Computed properties of HfNb2O6 (P-3m1)

HfNb2O6 was modelled from HfZr2O6 (P-3m1; itself made from ZrO2 by substitution) by replacing Zr by Nb.

How was it computed?
Structure relaxed by PBEsol in the program VASP. Relaxed separately: the machine-learned potential MACE-MPA-0.

Computing times, on virtual CPUs of a shared server
Method | k-points | One run
PBEsol (VASP) | 10×10×4 | 3.8 min on 1 CPU
rSCAN (VASP) | 10×10×4 | 3.9 min on 6 CPUs
MACE-MPA-0 | n/a | under 1 s on 1 CPU
One run is the wall time to compute the 9-atom cell from scratch, at fixed geometry with those k-points, plus any analysis of its bands, orbitals and charges, which differs between methods.

The density of states is a broadened average over interpolated bands, and can be 20% or more from the value at the Fermi level itself. The orbitals' densities at the program's own Fermi level add up to more than the PBEsol density of states. Two such values in three are over 10% too low, and some by half.

Where are the atoms?
The crystal is trigonal (P-3m1). Its primitive cell in extended XYZ format, in Å:
9
Lattice="3.5841 0 0 -1.792 3.1039 0 0 0 8.2216" pbc="T T T"
O 0 2.069 7.386
O 1.792 1.035 0.836
O 0 0 1.969
O 0 2.069 3.402
O 1.792 1.035 4.82
O 0 0 6.253
Nb 1.792 1.035 6.953
Nb 0 2.069 1.268
Hf 0 0 4.111

What does the calculation predict?
Property | PBEsol | MACE-MPA-0
Formation energy (eV/atom) | −2.854 | −2.841
Volume per atom (Å³) | 10.16 | 10.76
Bulk modulus (GPa) | n/a | 280
Density of states at E_F (states/eV per atom) | 0.25 | n/a

It has no band gap in PBEsol, and the states at the Fermi level are mainly Nb d.

What is known of its stability?
At 0 K, MACE-MPA-0 finds it unstable, with imaginary vibration in a supercell of 36 atoms (down to 149i cm⁻¹).